Co2ZnC (Fm-3m)

This crystal was modelled from Co2ZnGe (Fm-3m) by replacing Ge by C.

The geometry is from PBEsol (VASP, 520 eV cutoff) under symmetry constraints. Single-point runs followed with r2SCAN+rVV10 (VASP). Values from the machine-learned potential MACE-MPA-0 and PBE (GPAW) follow a separate relaxation.

Computing times, on virtual CPUs of a shared server
Method | k-points | One run
PBEsol (VASP) | 12×12×12 | not given
PBE (GPAW) | 12×12×12 | 55 s on 2 CPUs
r2SCAN+rVV10 (VASP) | 12×12×12 | not given
MACE-MPA-0 | n/a | under 1 s on 1 CPU
One run is the wall time to compute the 4-atom cell from scratch, at fixed geometry with those k-points, plus any analysis of its bands, orbitals and charges, which differs between methods.

A machine-learned potential finds that this structure, once disturbed, distorts and gains at least 826 meV per atom. The density of states is a broadened average over interpolated bands, and can be 20% or more from the value at the Fermi level itself. The properties listed below are for a state with no moment on Co. The formation energy's elemental references include diamond-cubic C. The Fermi velocity is from interpolated bands, which at times puts it 10 to 20% too low.

The crystal is cubic (Fm-3m). Its primitive cell in JSON:
{"lattice_angstrom": [[0.0, 2.6595, 2.6595], [2.6595, 0.0, 2.6595], [2.6595, 2.6595, 0.0]], "species": ["Co", "Co", "Zn", "C"], "fractional": [[0.75, 0.75, 0.75], [0.25, 0.25, 0.25], [0.5, 0.5, 0.5], [0.0, 0.0, 0.0]]}

Formation energy (eV/atom): PBEsol gives 0.860, MACE-MPA-0 gives 0.821, PBE gives 0.918
Volume per atom (Å³): PBEsol gives 9.40, MACE-MPA-0 gives 10.04, PBE gives 9.84
Density of states at E_F (states/eV per atom): PBEsol gives 0.75, r2SCAN+rVV10 gives 0.61, PBE gives 0.72
Highest phonon at Γ (cm⁻¹): PBEsol gives 318, MACE-MPA-0 gives 294
Mean Fermi velocity (10⁵ m/s): PBEsol gives 2.0, r2SCAN+rVV10 gives 1.7, PBE gives 1.7

It has no band gap in PBEsol, and the states at the Fermi level are mainly Co d.

At 0 K, PBEsol finds it unstable, with imaginary vibration at the zone centre (down to 324i cm⁻¹). In PBEsol it is unstable against its elements.